Relaxed structures: In4GaAs5

Films of In4GaAs5 with (100) faces were cut to different thicknesses. Each has the bulk's composition, and bare surfaces. Indices refer to the conventional cell of the ordered crystal (I-4). On the cubic axes of the simpler crystal in which Ga and In aren't told apart, (100) is of the type {310}. The in-plane lattice was held at the bulk's, and all atoms relaxed.

The (100) surface of In4GaAs5 (I-4), 4.7 Å film, relaxed in r2SCAN (VASP):
10
Lattice="6.0217 0 0 0 9.5128 0 0 0 16.8715" pbc="T T F"
As 2.386 0.925 6.462
In 4.349 3.008 6.702
In 2.238 7.152 7.484
As 0.352 1.325 7.674
Ga 3.753 0 8.436
As 3.188 4.756 8.436
As 0.352 8.187 9.198
In 2.238 2.361 9.387
In 4.349 6.505 10.17
As 2.386 8.587 10.409

The (100) surface of In4GaAs5 (I-4), 4.7 Å film, relaxed in PBEsol (VASP):
10
Lattice="6.0066 0 0 0 9.4884 0 0 0 16.8715" pbc="T T F"
As 2.363 0.885 6.481
In 4.307 2.932 6.759
In 2.288 7.181 7.499
As 0.331 1.283 7.749
Ga 3.806 0 8.436
As 3.146 4.744 8.436
As 0.331 8.206 9.122
In 2.288 2.308 9.373
In 4.307 6.557 10.113
As 2.363 8.603 10.39

The (100) surface of In4GaAs5 (I-4), 9.5 Å film, relaxed in PBEsol (VASP):
20
Lattice="6.0066 0 0 0 9.4884 0 0 0 21.6159" pbc="T T F"
As 2.297 9.279 6.812
In 5.704 4.16 6.971
As 0.3 1.263 7.346
In 1.659 7.035 8.028
As 2.968 4.714 8.111
Ga 4.301 0.052 8.444
In 1.503 2.738 9.272
As 5.538 7.627 9.468
As 3.065 0.967 10.403
In 4.2 5.496 10.359
As 0.061 3.778 11.212
In 1.197 8.736 11.257
As 2.534 6.606 12.148
In 4.506 2.007 12.344
Ga 1.298 4.693 13.172
As 5.972 0.031 13.505
In 4.663 7.198 13.588
As 3.303 3.481 14.27
In 2.7 0.584 14.645
As 5.3 4.953 14.804
